Relaxed structures from a DFT study of Au on Zn's site in ZnInGaO4 (R3m)

They can include metastable forms and reference structures, such as a clean host or a free molecule. Learned potentials proposed many of the starting structures, and made any amorphous part.

A periodic cell (AuGa25In25O100Zn24, charge -1), relaxed in r2SCAN:
175
Lattice="-8.2766 -4.7785 8.5883 0 9.557 8.5883 -8.2766 4.7785 -8.5883" pbc="T T T"
Ga -9.896 3.818 -6.116
O -8.219 4.743 -6.072
Ga -8.257 6.659 -6.115
Ga -6.58 3.798 -5.989
O -9.918 3.819 -4.134
O -6.595 3.806 -4.074
O -8.268 6.677 -4.134
In -13.241 1.911 -3.054
In -9.929 1.91 -3.066
In -11.577 4.775 -3.075
In -8.274 4.775 -3.059
In -9.925 7.635 -3.075
In -6.62 7.64 -3.065
In -8.277 10.508 -3.054
In -6.618 1.892 -3.039
In -3.313 1.911 -3.019
In -4.949 4.781 -3.039
O -11.58 2.872 -1.993
O -8.277 2.864 -1.988
O -4.968 2.866 -1.976
O -9.928 5.73 -1.993
O -6.621 5.732 -1.988
O -8.279 8.59 -1.993
Zn -13.145 0.042 -0.033
Zn -9.898 0.014 -0.018
Zn -6.591 0.003 -0.003
Zn -11.578 2.878 -0.024
Zn -8.271 2.869 -0.024
Zn -4.955 2.858 -0.009
Zn -9.931 5.732 -0.027
Zn -6.622 5.726 -0.024
Zn -3.301 5.703 -0.003
Zn -8.283 8.585 -0.024
Zn -4.964 8.562 -0.018
Zn -6.61 11.36 -0.033
O -3.306 1.907 0.545
O -13.221 1.924 0.557
O -9.925 1.922 0.552
O -6.622 1.916 0.553
O -11.581 4.783 0.553
O -8.278 4.777 0.552
O -4.972 4.773 0.553
O -9.934 7.636 0.554
O -6.628 7.631 0.552
O -8.278 10.485 0.557
Ga -11.577 -0.944 2.526
Ga -8.261 -0.943 2.505
Ga -4.943 -0.949 2.515
O -9.915 0.011 2.506
O -6.605 0.007 2.497
O -3.304 0.011 2.549
Ga -13.226 1.922 2.535
Ga -9.925 1.916 2.525
Ga -6.615 1.912 2.524
Ga -3.305 1.906 2.519
O -14.863 2.865 2.547
O -11.57 2.876 2.511
O -8.269 2.868 2.512
O -4.964 2.864 2.504
Ga -14.891 4.765 2.517
Ga -11.581 4.78 2.524
Ga -8.275 4.776 2.525
Ga -4.965 4.77 2.524
Ga -1.65 4.752 2.514
O -13.233 5.733 2.516
O -9.925 5.729 2.508
O -6.62 5.725 2.512
O -3.309 5.713 2.497
Ga -13.242 7.644 2.53
Ga -9.931 7.637 2.524
Ga -6.623 7.635 2.525
Ga -3.315 7.622 2.504
O -11.583 8.591 2.516
O -8.277 8.58 2.511
O -4.968 8.578 2.506
Ga -11.574 10.511 2.518
Ga -8.279 10.491 2.534
Ga -4.973 10.496 2.526
O -9.914 11.437 2.547
O -13.204 0.033 2.59
O -1.664 2.852 2.55
O -6.632 11.416 2.59
O -11.572 -0.965 4.476
O -4.971 -0.96 4.469
O -8.268 -0.907 4.451
O -13.22 1.922 4.496
O -9.927 1.921 4.48
O -6.618 1.913 4.478
O -3.324 1.917 4.482
O -14.898 4.777 4.466
O -11.576 4.78 4.479
O -8.276 4.776 4.48
O -4.968 4.771 4.478
O -1.656 4.781 4.469
O -9.929 7.633 4.479
O -6.629 7.634 4.48
O -3.35 7.61 4.451
O -13.258 7.652 4.48
O -11.589 10.511 4.466
O -8.276 10.485 4.496
O -4.953 10.501 4.476
In -8.305 -2.801 5.451
In -13.236 5.725 5.533
In -11.578 8.597 5.532
In -1.728 8.589 5.452
In -9.936 0.017 5.55
In -6.608 0.007 5.558
In -11.586 2.869 5.561
In -8.27 2.867 5.554
In -4.96 2.861 5.558
In -9.93 5.731 5.564
In -6.619 5.725 5.553
In -3.312 5.716 5.557
In -14.905 8.602 5.598
In -8.279 8.596 5.561
In -4.985 8.591 5.55
O -9.944 -1.871 6.584
O -6.626 -1.91 6.577
O -4.953 0.949 6.61
O -11.583 0.96 6.619
O -8.27 0.96 6.615
O -13.243 3.817 6.607
O -9.927 3.82 6.616
O -6.617 3.818 6.619
O -3.3 3.812 6.609
O -14.877 6.626 6.591
O -11.587 6.687 6.618
O -8.273 6.683 6.616
O -4.968 6.678 6.615
O -1.661 6.689 6.577
O -6.624 9.548 6.619
O -3.354 9.543 6.584
O -13.179 9.568 6.591
O -9.929 9.557 6.607
Au -15.933 9.198 8.103
Zn -9.899 -1.956 8.553
Zn -6.628 -1.938 8.551
Zn -8.27 0.929 8.589
Zn -4.962 0.954 8.576
Zn -9.924 3.809 8.583
Zn -6.619 3.82 8.589
Zn -3.309 3.818 8.576
Zn -11.604 6.698 8.599
Zn -8.264 6.687 8.582
Zn -4.942 6.695 8.589
Zn -1.637 6.706 8.551
Zn -3.256 9.548 8.554
O -9.929 -0.014 9.142
O -6.602 -0.003 9.141
O -11.578 2.847 9.134
O -8.274 2.855 9.146
O -4.963 2.864 9.145
O -13.231 5.675 9.144
O -9.923 5.727 9.132
O -6.611 5.736 9.146
O -3.3 5.716 9.141
O -11.533 8.618 9.144
O -8.257 8.6 9.134
O -4.953 8.603 9.142
O -8.262 -2.736 9.184
O -1.761 8.52 9.183
O -14.544 8.395 9.322
O -11.614 6.704 11.028
O -8.273 0.949 11.097
Ga -8.273 2.86 11.117
O -9.937 3.81 11.102
O -6.62 3.821 11.082
Ga -9.95 5.743 11.085
Ga -6.615 5.733 11.117
O -8.27 6.697 11.103
O -4.96 6.688 11.098
O -10.001 5.771 12.992
O -8.259 2.879 13.073
O -6.625 5.71 13.073
O -8.592 4.959 15.041

A periodic cell (AuGa25In25O100Zn24, atomic moments summing to 0.9 μB), relaxed in r2SCAN:
175
Lattice="-8.2766 -4.7785 8.5883 0 9.557 8.5883 -8.2766 4.7785 -8.5883" pbc="T T T"
O -8.284 4.782 -6.321
Ga -9.985 3.781 -6.072
Ga -6.566 3.788 -6.083
Ga -8.269 6.754 -6.07
O -6.651 3.837 -4.153
O -9.897 3.838 -4.146
O -8.274 6.648 -4.145
In -9.926 1.906 -3.066
In -6.622 1.905 -3.063
In -11.585 4.78 -3.063
In -4.962 4.778 -3.063
In -9.934 7.64 -3.062
In -6.615 7.64 -3.065
In -13.239 1.908 -3.046
In -3.311 1.909 -3.049
In -8.271 4.773 -3.013
In -8.274 10.508 -3.047
O -11.569 2.873 -1.998
O -8.272 2.861 -1.988
O -4.98 2.873 -1.998
O -9.929 5.73 -1.989
O -6.616 5.73 -1.988
O -8.275 8.579 -1.997
Zn -13.182 0.013 -0.026
Au -0.037 0.024 0.038
Zn -14.834 2.915 -0.038
Zn -11.569 2.871 -0.023
Zn -8.273 2.864 -0.016
Zn -4.972 2.869 -0.022
Zn -13.223 5.743 -0.011
Zn -9.929 5.731 -0.017
Zn -6.619 5.73 -0.016
Zn -11.587 8.576 -0.011
Zn -8.272 8.579 -0.023
Zn -4.961 8.58 -0.013
Zn -9.943 11.386 -0.038
Zn -6.605 11.402 -0.027
O -8.274 4.776 0.547
O -13.224 1.917 0.554
O -9.924 1.912 0.553
O -6.621 1.913 0.553
O -3.316 1.912 0.55
O -11.579 4.776 0.554
O -4.968 4.775 0.553
O -9.927 7.636 0.554
O -6.619 7.636 0.554
O -8.275 10.489 0.554
Ga -11.569 -0.955 2.523
Ga -8.273 -0.955 2.524
Ga -4.975 -0.955 2.523
O -13.207 0.019 2.545
O -9.919 0.008 2.517
O -6.626 0.007 2.516
Ga -13.222 1.918 2.531
Ga -9.924 1.913 2.527
Ga -6.621 1.913 2.527
Ga -3.32 1.915 2.527
O -11.571 2.871 2.509
O -8.272 2.868 2.508
O -4.971 2.869 2.506
Ga -14.884 4.787 2.523
Ga -11.579 4.778 2.528
Ga -8.274 4.776 2.526
Ga -4.968 4.776 2.527
Ga -1.661 4.785 2.524
O -13.225 5.735 2.518
O -9.924 5.728 2.508
O -6.621 5.727 2.508
O -3.32 5.733 2.516
Ga -13.237 7.641 2.528
Ga -9.928 7.636 2.528
Ga -6.62 7.635 2.528
Ga -3.31 7.64 2.524
O -11.581 8.583 2.519
O -8.273 8.582 2.509
O -4.967 8.583 2.517
Ga -11.589 10.493 2.523
Ga -8.274 10.488 2.531
Ga -4.958 10.493 2.523
O -6.621 11.423 2.546
O -3.336 0.017 2.553
O -14.856 2.883 2.563
O -1.684 2.879 2.553
O -9.925 11.42 2.563
O -11.578 -0.962 4.476
O -4.971 -0.963 4.476
O -8.275 -0.945 4.475
O -13.225 1.914 4.487
O -9.927 1.917 4.482
O -6.619 1.915 4.481
O -3.321 1.915 4.484
O -14.897 4.785 4.477
O -11.581 4.775 4.481
O -8.274 4.775 4.48
O -4.969 4.772 4.481
O -1.653 4.783 4.476
O -13.237 7.64 4.48
O -9.927 7.638 4.481
O -6.624 7.636 4.482
O -3.319 7.636 4.476
O -11.595 10.505 4.477
O -8.272 10.492 4.487
O -4.958 10.504 4.476
In -8.276 -2.851 5.521
In -9.931 0.006 5.55
In -6.618 0.004 5.55
In -3.314 5.726 5.55
In -14.882 8.59 5.542
In -1.67 8.59 5.521
In -11.583 2.867 5.56
In -8.273 2.866 5.557
In -4.964 2.864 5.561
In -13.237 5.727 5.55
In -9.93 5.731 5.553
In -6.62 5.728 5.557
In -11.58 8.596 5.551
In -8.276 8.594 5.561
In -4.972 8.594 5.55
O -9.934 -1.912 6.595
O -6.615 -1.914 6.595
O -11.588 0.95 6.609
O -4.959 0.947 6.61
O -8.274 0.952 6.619
O -13.248 3.817 6.608
O -9.928 3.821 6.616
O -6.618 3.819 6.619
O -3.302 3.818 6.61
O -14.899 6.68 6.6
O -11.587 6.687 6.615
O -8.276 6.684 6.616
O -4.962 6.686 6.619
O -1.651 6.683 6.595
O -13.237 9.56 6.6
O -9.932 9.56 6.608
O -6.619 9.557 6.609
O -3.312 9.556 6.595
Zn -9.974 -1.87 8.552
Zn -8.273 0.949 8.593
Zn -11.598 0.962 8.575
Zn -9.928 3.822 8.582
Zn -6.622 3.821 8.586
Zn -11.59 6.689 8.585
Zn -8.275 6.686 8.582
Zn -4.96 6.687 8.593
Zn -9.915 9.561 8.575
Zn -6.634 9.561 8.575
Zn -3.368 9.568 8.553
O -9.95 0.028 9.149
O -6.595 0.032 9.15
O -11.581 2.865 9.145
O -8.276 2.867 9.146
O -4.968 2.866 9.147
O -13.22 5.695 9.148
O -9.929 5.731 9.147
O -6.623 5.731 9.147
O -3.327 5.692 9.149
O -11.545 8.598 9.148
O -8.274 8.595 9.145
O -5.001 8.6 9.149
O -8.261 -2.555 9.196
O -14.642 8.448 9.194
O -1.917 8.428 9.196
O -8.273 0.951 11.093
Ga -8.274 2.864 11.112
O -9.932 3.818 11.103
O -6.615 3.818 11.099
Ga -9.929 5.732 11.11
Ga -6.618 5.732 11.112
O -11.587 6.688 11.097
O -8.273 6.691 11.103
O -4.961 6.687 11.092
O -8.271 2.867 13.061
O -9.931 5.732 13.058
O -6.62 5.727 13.061
O -8.285 4.782 15.142

A periodic cell (AuGa25In25O100Zn24, charge +2, atomic moments summing to 0.9 μB), relaxed in r2SCAN:
175
Lattice="-8.2766 -4.7785 8.5883 0 9.557 8.5883 -8.2766 4.7785 -8.5883" pbc="T T T"
O -8.374 4.835 -6.379
Ga -10.017 3.734 -6.014
Ga -6.583 3.801 -6.042
Ga -8.243 6.809 -6.015
O -6.697 3.867 -4.153
O -9.891 3.839 -4.13
O -8.27 6.647 -4.13
In -13.243 1.915 -3.059
In -8.279 10.512 -3.06
In -9.93 1.898 -3.032
In -6.634 1.908 -3.043
In -3.321 1.918 -3.034
In -11.584 4.784 -3.03
In -8.282 4.783 -2.955
In -4.969 4.793 -3.042
In -9.935 7.641 -3.031
In -6.608 7.651 -3.032
O -11.576 2.874 -1.989
O -8.277 2.86 -1.971
O -4.992 2.883 -1.995
O -9.938 5.738 -1.966
O -6.615 5.739 -1.971
O -8.277 8.589 -1.99
Zn -14.733 2.989 -0.074
Zn -9.953 11.263 -0.075
Zn -13.196 0.031 -0.021
Zn -11.544 2.883 -0.013
Zn -8.26 2.86 0.006
Zn -4.96 2.865 -0.016
Zn -9.927 5.732 0.013
Zn -6.605 5.725 0.006
Zn -8.268 8.556 -0.013
Zn -6.623 11.414 -0.02
Au -0.217 0.127 0.165
O -3.278 1.892 0.535
O -8.269 4.775 0.548
O -13.211 1.918 0.554
O -9.92 1.906 0.554
O -6.604 1.9 0.551
O -11.59 4.783 0.556
O -4.947 4.769 0.551
O -9.937 7.647 0.556
O -6.611 7.639 0.555
O -8.266 10.482 0.553
O -3.309 -0.025 2.438
O -1.634 2.879 2.439
Ga -11.581 -0.957 2.534
Ga -8.282 -0.953 2.526
Ga -4.985 -0.972 2.523
O -13.244 0.008 2.503
O -9.937 0 2.502
O -6.624 -0.004 2.506
Ga -13.221 1.925 2.533
Ga -9.923 1.913 2.529
Ga -6.611 1.91 2.521
Ga -3.296 1.903 2.516
O -14.861 2.906 2.525
O -11.573 2.872 2.505
O -8.266 2.864 2.499
O -4.944 2.855 2.488
Ga -14.881 4.821 2.533
Ga -11.579 4.782 2.532
Ga -8.269 4.775 2.527
Ga -4.959 4.772 2.521
Ga -1.651 4.805 2.521
O -13.225 5.747 2.524
O -9.924 5.73 2.502
O -6.613 5.728 2.499
O -3.309 5.741 2.509
Ga -13.247 7.649 2.537
Ga -9.93 7.638 2.532
Ga -6.617 7.638 2.529
Ga -3.315 7.651 2.526
O -11.589 8.581 2.523
O -8.274 8.588 2.505
O -4.969 8.607 2.505
Ga -11.614 10.477 2.534
Ga -8.277 10.487 2.534
Ga -4.961 10.509 2.533
O -9.947 11.417 2.525
O -6.629 11.466 2.505
O -11.599 -0.951 4.479
O -8.285 -0.931 4.476
O -4.945 -0.947 4.462
O -13.243 1.913 4.477
O -9.93 1.92 4.476
O -6.609 1.92 4.467
O -3.283 1.895 4.451
O -14.9 4.789 4.484
O -11.587 4.78 4.482
O -8.277 4.779 4.475
O -4.967 4.764 4.467
O -1.652 4.756 4.462
O -9.933 7.645 4.482
O -6.628 7.641 4.477
O -3.335 7.643 4.476
O -13.25 7.651 4.494
O -11.597 10.51 4.485
O -8.278 10.513 4.478
O -4.975 10.522 4.479
In -8.291 -2.821 5.541
In -6.614 0.021 5.527
In -8.272 2.873 5.546
In -4.96 2.864 5.541
In -6.624 5.728 5.546
In -3.324 5.718 5.525
In -1.701 8.592 5.54
In -9.939 0.023 5.551
In -11.585 2.876 5.556
In -13.24 5.736 5.555
In -9.932 5.735 5.551
In -14.894 8.599 5.57
In -11.587 8.598 5.554
In -8.282 8.596 5.556
In -4.989 8.597 5.551
O -9.94 -1.895 6.615
O -6.604 -1.89 6.578
O -11.592 0.964 6.613
O -8.268 0.961 6.606
O -4.957 0.96 6.605
O -13.245 3.832 6.617
O -9.929 3.826 6.613
O -6.615 3.82 6.608
O -3.309 3.814 6.605
O -14.917 6.703 6.618
O -11.593 6.694 6.619
O -8.277 6.687 6.613
O -4.966 6.681 6.606
O -1.664 6.666 6.577
O -13.263 9.568 6.618
O -9.94 9.555 6.618
O -6.63 9.558 6.613
O -3.328 9.557 6.615
Zn -9.954 -1.84 8.569
Zn -11.59 0.98 8.579
Zn -8.265 0.996 8.569
Zn -4.944 0.99 8.575
Zn -13.24 3.821 8.583
Zn -9.931 3.832 8.577
Zn -6.63 3.828 8.572
Zn -3.329 3.786 8.575
Zn -11.579 6.686 8.582
Zn -8.283 6.685 8.577
Zn -4.994 6.659 8.569
Zn -3.376 9.539 8.569
Zn -9.928 9.557 8.583
Zn -6.639 9.55 8.578
O -8.127 -2.671 9.094
O -9.917 0.041 9.144
O -11.584 2.884 9.15
O -13.244 5.744 9.146
O -1.746 8.371 9.093
O -11.595 8.601 9.145
O -8.286 8.593 9.147
O -4.99 8.569 9.141
O -6.606 0.056 9.154
O -8.281 2.889 9.158
O -4.984 2.879 9.156
O -9.935 5.739 9.154
O -6.641 5.729 9.157
O -3.351 5.694 9.152
O -14.813 8.553 9.151
O -8.269 0.984 11.129
Ga -8.28 2.89 11.124
O -9.937 3.829 11.121
O -6.623 3.825 11.124
Ga -9.932 5.736 11.123
Ga -6.641 5.727 11.125
O -11.586 6.691 11.105
O -8.283 6.693 11.119
O -4.985 6.671 11.126
O -8.285 2.918 13.106
O -9.927 5.733 13.091
O -6.669 5.718 13.106
O -8.382 4.842 15.34

A periodic cell (AuGa9In9O36Zn8, charge -1), relaxed in r2SCAN:
63
Lattice="-4.966 -8.6013 0 4.966 -8.6013 0 -1.6553 -4.7785 8.5883" pbc="T T T"
Au 4.254 -8.192 0.131
O -1.676 -12.393 0.545
O -0.037 -9.555 0.545
O 0.086 -14.948 0.593
O 1.668 -12.432 0.558
O 3.056 -9.806 0.593
O -3.278 -9.576 0.609
O -1.647 -6.694 0.552
O 1.587 -6.651 0.566
O 0.008 -3.83 0.552
Ga 0.013 -15.266 2.531
O -1.669 -14.335 2.515
Ga -1.651 -12.423 2.511
Ga 1.67 -12.431 2.519
O -3.304 -11.489 2.53
O 0.01 -11.473 2.474
Ga -3.305 -9.559 2.499
Ga 0.002 -9.56 2.51
Ga 3.297 -9.579 2.531
O -1.633 -8.595 2.53
O 1.649 -8.588 2.515
Ga -1.641 -6.697 2.527
Ga 1.651 -6.686 2.53
O 0 -5.733 2.525
Ga 0.015 -3.83 2.527
O 1.696 -14.336 2.572
O 3.333 -11.502 2.572
O 0.003 -17.202 2.683
O -1.691 -18.18 4.483
O -3.3 -15.297 4.487
O 0.001 -15.248 4.484
O -4.924 -12.431 4.469
O -1.63 -12.431 4.467
O 1.625 -12.406 4.464
O -3.265 -9.583 4.462
O 0.019 -9.576 4.467
O -1.628 -6.723 4.469
In 0.006 -17.206 5.442
In 1.678 -14.331 5.528
In -3.293 -11.478 5.511
In 0.008 -11.472 5.547
In 3.318 -11.488 5.527
In -1.637 -8.611 5.512
In -1.65 -14.338 5.555
In 1.661 -8.604 5.555
In 0.009 -5.739 5.554
O -1.631 -4.79 6.464
O -1.631 -16.26 6.6
O -3.29 -13.373 6.607
O -0.009 -13.379 6.604
O -4.942 -10.494 6.552
O -1.654 -10.513 6.598
O 1.651 -10.503 6.604
O -3.313 -7.674 6.551
O 0.006 -7.666 6.607
Zn -4.862 -10.47 8.493
Zn -3.296 -7.759 8.493
Zn -1.646 -16.253 8.576
Zn -4.988 -16.182 8.575
Zn -3.379 -13.395 8.575
Zn -0.081 -13.341 8.564
Zn -1.681 -10.5 8.557
Zn 1.58 -10.462 8.564

A periodic cell (AuGa25In25O100Zn24, atomic moments summing to 0.9 μB), relaxed in r2SCAN:
175
Lattice="-8.2766 -4.7785 8.5883 0 9.557 8.5883 -8.2766 4.7785 -8.5883" pbc="T T T"
O -8.328 4.806 -6.296
Ga -9.988 3.77 -6.059
Ga -6.591 3.804 -6.099
Ga -8.261 6.762 -6.059
O -6.663 3.845 -4.161
O -9.908 3.834 -4.135
O -8.276 6.66 -4.135
In -9.93 1.904 -3.062
In -6.626 1.908 -3.07
In -11.587 4.78 -3.055
In -4.967 4.782 -3.07
In -9.935 7.642 -3.055
In -6.615 7.644 -3.062
In -13.243 1.91 -3.047
In -3.316 1.913 -3.045
In -8.276 4.776 -3.013
In -8.276 10.511 -3.047
O -11.575 2.873 -1.994
O -8.274 2.863 -1.989
O -4.986 2.877 -2.001
O -9.932 5.732 -1.985
O -6.618 5.731 -1.989
O -8.277 8.585 -1.994
Zn -14.796 2.937 -0.052
Zn -9.943 11.342 -0.053
Zn -13.211 0.008 -0.014
Au -0.197 0.112 0.04
Zn -11.561 2.871 -0.021
Zn -8.27 2.864 -0.018
Zn -4.969 2.868 -0.024
Zn -9.927 5.73 -0.014
Zn -6.617 5.729 -0.018
Zn -13.218 5.751 -0.011
Zn -11.592 8.569 -0.011
Zn -8.268 8.573 -0.02
Zn -6.614 11.434 -0.014
O -3.31 1.909 0.546
O -8.273 4.775 0.547
O -13.216 1.921 0.556
O -9.92 1.913 0.554
O -6.618 1.913 0.552
O -11.579 4.778 0.555
O -4.966 4.774 0.552
O -9.929 7.636 0.555
O -6.617 7.633 0.554
O -8.273 10.482 0.556
Ga -11.577 -0.951 2.523
Ga -8.277 -0.952 2.522
Ga -4.976 -0.956 2.522
O -13.216 0.024 2.548
O -9.924 0.008 2.515
O -6.626 0.006 2.514
O -3.33 0.01 2.531
Ga -13.219 1.921 2.53
Ga -9.923 1.913 2.528
Ga -6.619 1.913 2.524
Ga -3.314 1.912 2.523
O -11.567 2.874 2.511
O -8.27 2.868 2.508
O -4.966 2.866 2.504
O -1.675 2.877 2.53
Ga -14.883 4.793 2.525
Ga -11.579 4.78 2.53
Ga -8.273 4.775 2.526
Ga -4.967 4.775 2.525
Ga -1.661 4.786 2.522
O -13.225 5.739 2.521
O -9.924 5.728 2.509
O -6.62 5.726 2.508
O -3.319 5.734 2.514
Ga -13.242 7.644 2.532
Ga -9.93 7.636 2.53
Ga -6.619 7.635 2.528
Ga -3.314 7.643 2.522
O -11.584 8.581 2.521
O -8.274 8.578 2.511
O -4.97 8.589 2.515
Ga -11.594 10.489 2.525
Ga -8.274 10.485 2.53
Ga -4.966 10.501 2.523
O -6.63 11.431 2.548
O -14.852 2.89 2.573
O -9.93 11.414 2.573
O -11.581 -0.959 4.476
O -4.968 -0.959 4.472
O -8.279 -0.94 4.473
O -13.225 1.919 4.488
O -9.927 1.918 4.482
O -6.619 1.917 4.478
O -3.315 1.912 4.478
O -14.899 4.793 4.479
O -11.584 4.779 4.482
O -8.276 4.777 4.479
O -4.971 4.772 4.478
O -1.654 4.779 4.472
O -13.247 7.646 4.485
O -9.932 7.64 4.482
O -6.626 7.636 4.482
O -3.327 7.637 4.473
O -11.602 10.504 4.479
O -8.276 10.491 4.488
O -4.961 10.506 4.476
In -8.282 -2.846 5.51
In -6.619 0.008 5.543
In -3.318 5.726 5.543
In -1.677 8.593 5.509
In -9.935 0.01 5.552
In -11.585 2.87 5.56
In -8.274 2.868 5.556
In -4.964 2.864 5.555
In -13.242 5.733 5.555
In -9.933 5.733 5.552
In -6.622 5.729 5.556
In -14.894 8.597 5.561
In -11.587 8.598 5.555
In -8.279 8.595 5.56
In -4.978 8.597 5.552
O -9.934 -1.908 6.598
O -6.616 -1.908 6.587
O -11.592 0.953 6.608
O -8.273 0.954 6.618
O -4.961 0.951 6.609
O -13.249 3.822 6.609
O -9.93 3.824 6.615
O -6.618 3.819 6.616
O -3.305 3.818 6.609
O -14.906 6.685 6.607
O -11.59 6.69 6.617
O -8.278 6.685 6.615
O -4.964 6.685 6.618
O -1.657 6.682 6.586
O -13.244 9.564 6.607
O -9.937 9.56 6.609
O -6.623 9.56 6.608
O -3.315 9.555 6.597
Zn -9.958 -1.873 8.558
Zn -11.598 0.963 8.573
Zn -8.272 0.955 8.593
Zn -13.243 3.812 8.575
Zn -9.933 3.825 8.581
Zn -6.625 3.824 8.584
Zn -11.598 6.695 8.588
Zn -8.28 6.689 8.581
Zn -4.964 6.684 8.593
Zn -9.924 9.561 8.575
Zn -6.634 9.561 8.573
Zn -3.357 9.558 8.558
O -9.947 0.028 9.146
O -11.585 2.868 9.144
O -8.281 2.873 9.145
O -4.973 2.869 9.149
O -13.231 5.704 9.148
O -9.934 5.734 9.146
O -6.629 5.733 9.145
O -11.556 8.604 9.148
O -8.278 8.598 9.143
O -4.999 8.599 9.145
O -8.211 -2.551 9.187
O -6.591 0.042 9.151
O -3.333 5.684 9.151
O -1.898 8.383 9.187
O -14.693 8.481 9.196
O -8.274 0.953 11.087
Ga -8.276 2.867 11.112
O -9.935 3.82 11.104
O -6.619 3.82 11.095
Ga -9.936 5.736 11.108
Ga -6.622 5.733 11.112
O -11.594 6.693 11.092
O -8.277 6.693 11.104
O -4.963 6.687 11.087
O -8.272 2.871 13.061
O -9.945 5.74 13.052
O -6.624 5.726 13.061
O -8.314 4.798 15.136

A periodic cell (AuGa9In9O36Zn8, charge +2, net moment 1 μB), relaxed in HSE06:
63
Lattice="-4.966 -8.6013 0 4.966 -8.6013 0 -1.6553 -4.7785 8.5883" pbc="T T T"
Zn -0.009 -11.463 0.001
Au 4.739 -8.464 0.186
O 0.145 -15.126 0.506
O 3.244 -9.763 0.507
O 1.696 -6.713 0.538
O -1.684 -12.381 0.565
O 1.643 -12.416 0.573
O -3.276 -9.576 0.573
O -0.051 -9.553 0.565
O -1.62 -6.679 0.575
O 0.009 -3.858 0.575
O -0.112 -17.138 2.2
O -1.64 -14.315 2.443
O 1.646 -8.622 2.443
Ga -1.668 -12.4 2.532
O -3.339 -11.451 2.534
O -0.002 -11.466 2.514
Ga -0.027 -9.557 2.533
O -1.684 -8.583 2.534
Ga -1.639 -6.668 2.548
Ga 1.672 -6.698 2.518
O 0.024 -5.747 2.524
Ga -0.009 -3.847 2.549
Ga 0.015 -15.171 2.58
O 1.677 -14.317 2.551
Ga 1.647 -12.418 2.55
O 3.306 -11.496 2.552
Ga -3.3 -9.562 2.578
Ga 3.214 -9.629 2.582
O -3.402 -9.504 4.443
O -1.64 -18.121 4.46
O -3.297 -15.298 4.459
O -0.025 -15.324 4.458
O -5.022 -12.446 4.521
O -1.675 -12.425 4.471
O 1.654 -12.423 4.519
O -0.009 -9.538 4.471
O -1.664 -6.629 4.519
In -1.685 -14.329 5.549
In 1.608 -14.336 5.549
In -3.331 -11.461 5.512
In -0.021 -11.456 5.546
In -1.671 -8.585 5.512
In 1.635 -8.577 5.55
In 0.008 -5.738 5.548
In -0.033 -17.182 5.604
In 3.288 -11.427 5.551
O -1.682 -16.23 6.611
O -3.347 -13.367 6.595
O -0.035 -13.384 6.596
O -4.965 -10.502 6.573
O -1.69 -10.491 6.571
O 1.642 -10.478 6.595
O -3.318 -7.65 6.574
O -0.029 -7.618 6.595
O -1.784 -4.706 6.791
Zn -3.277 -13.321 8.543
Zn -4.815 -10.436 8.517
Zn -3.3 -7.813 8.517
Zn -0.034 -7.703 8.544
Zn -3.334 -19.043 8.561
Zn -0.072 -13.395 8.562
Zn -1.613 -10.536 8.555

A periodic cell (AuGa9In9O36Zn8, charge +1), relaxed in HSE06:
63
Lattice="-4.966 -8.6013 0 4.966 -8.6013 0 -1.6553 -4.7785 8.5883" pbc="T T T"
Zn -0.005 -11.466 0.003
Au 4.631 -8.407 0.174
O 0.144 -15.087 0.51
O 3.206 -9.783 0.51
O 1.683 -6.706 0.539
O -1.664 -12.406 0.569
O 1.66 -12.427 0.565
O -3.157 -9.646 0.635
O -0.02 -9.559 0.569
O -1.61 -6.692 0.573
O 0.024 -3.862 0.573
O -0.153 -17.113 2.182
O -1.646 -14.328 2.467
Ga -1.662 -12.415 2.521
Ga 1.654 -12.423 2.537
O 0.004 -11.47 2.51
Ga -3.256 -9.588 2.489
Ga -0.011 -9.555 2.521
O 1.654 -8.611 2.468
Ga -1.628 -6.67 2.546
Ga 1.67 -6.698 2.523
O 0.027 -5.749 2.529
Ga -0.003 -3.856 2.547
Ga 0.018 -15.181 2.559
O 1.686 -14.321 2.56
O -3.334 -11.509 2.607
O 3.314 -11.502 2.56
Ga 3.224 -9.626 2.559
O -1.632 -8.56 2.607
O -3.403 -9.503 4.385
O -1.642 -18.129 4.454
O -3.305 -15.294 4.472
O -0.018 -15.317 4.454
O -5.035 -12.461 4.53
O -1.65 -12.435 4.472
O 1.645 -12.418 4.505
O 0.013 -9.556 4.472
O -1.658 -6.611 4.529
In -1.684 -14.331 5.549
In 1.613 -14.329 5.549
In -3.328 -11.464 5.465
In -0.017 -11.458 5.546
In 3.285 -11.434 5.55
In -1.668 -8.587 5.465
In 1.638 -8.578 5.549
In -0.024 -17.188 5.571
In -0.003 -5.732 5.595
O -1.7 -10.486 6.549
O -1.669 -16.238 6.607
O -3.336 -13.357 6.593
O -0.035 -13.384 6.593
O -4.95 -10.5 6.554
O 1.642 -10.478 6.593
O -3.312 -7.664 6.554
O -0.032 -7.634 6.593
O -1.812 -4.688 6.771
Zn -4.806 -10.458 8.503
Zn -1.619 -10.534 8.539
Zn -3.279 -7.811 8.503
Zn -3.313 -13.37 8.562
Zn -0.063 -13.393 8.56
Zn 1.635 -10.452 8.561
Zn -0.011 -7.649 8.563
